Relaxed structures: TaNbAsP

The amount of Zr in strained TaNbAsP was varied, by putting it in place of one Nb atom (next to 2 As and 4 P) in cells of 24 and 16 atoms. In each cell the atoms and the lattice normal to the strained plane relaxed.

TaNbAsP (Cm), under -0.75% of biaxial strain in the (010) plane (on the ordered crystal's own axes), relaxed in PBE (VASP):
{"group": "Cm", "cell": {"a": 11.989, "b": 3.449, "c": 6.714, "beta": 106.27}, "sites": [["As", "2a", 0.0827, 0, 0.0411], ["As", "2a", 0.0831, 0, 0.5419], ["Nb", "2a", 0.2543, 0.5, 0.1276], ["Nb", "2a", 0.4961, 0, 0.7484], ["P", "2a", 0.3318, 0, 0.9157], ["P", "2a", 0.3321, 0, 0.4162], ["Ta", "2a", 0.255, 0.5, 0.627], ["Ta", "2a", 0.4954, 0, 0.2474]]}

Zr substituting for Nb (next to 2 As and 4 P) in TaNbAsP (Cm), under -0.75% of biaxial strain in the (010) plane (on the ordered crystal's own axes), 16.7% Zr, relaxed in PBE (VASP):
24
Lattice="-1.879 6.4453 -3.4773 -6.9329 3.2228 1.7383 5.0548 3.2231 5.2168" pbc="T T T"
Nb -1.365 4.844 -1.73
Ta -5.638 8.83 -1.731
As -1.871 2.952 0.003
As -2.778 6.183 0.023
P -6.034 7.006 0.041
Nb 0.376 8.855 -0.011
As -3.741 9.392 -0.007
P -6.951 10.208 0.004
Ta -0.412 1.634 1.737
P 0.923 3.766 1.736
Nb -1.365 4.839 1.737
P -0.025 6.963 1.703
Ta -2.303 8.074 1.731
Ta -5.632 8.845 1.743
As 2.277 9.405 1.719
P -0.98 10.231 1.702
Nb -4.678 5.628 1.75
Ta 1.292 5.63 3.466
As -2.779 6.188 3.475
Zr 0.365 8.853 3.479
As -3.732 9.408 3.482
Nb -1.374 4.845 5.208
P -0.021 6.96 5.25
Ta -2.303 8.074 5.225

Zr substituting for Nb (next to 2 As and 4 P) in TaNbAsP (Cm), under -0.75% of biaxial strain in the (010) plane (on the ordered crystal's own axes), 25% Zr, relaxed in PBE (VASP):
16
Lattice="5.0542 3.2227 -1.746 -0.0004 -0.0003 -6.9855 -1.8785 6.4457 3.4929" pbc="T T T"
Nb 2.258 2.409 -6.982
Ta -0.419 1.633 -5.259
As 4.168 2.975 -5.263
P 0.901 3.788 -5.274
As 3.2 6.171 -5.239
Zr 2.251 2.406 -3.496
Ta 1.299 5.601 -3.493
P -0.018 6.962 -1.783
Ta -0.424 1.633 -1.727
As 4.154 2.956 -1.722
P 0.904 3.782 -1.71
Nb -1.366 4.84 -1.746
As 3.18 6.178 -1.746
Ta 1.289 5.637 0.001
Nb -1.371 4.838 1.747
P -0.026 6.96 1.782
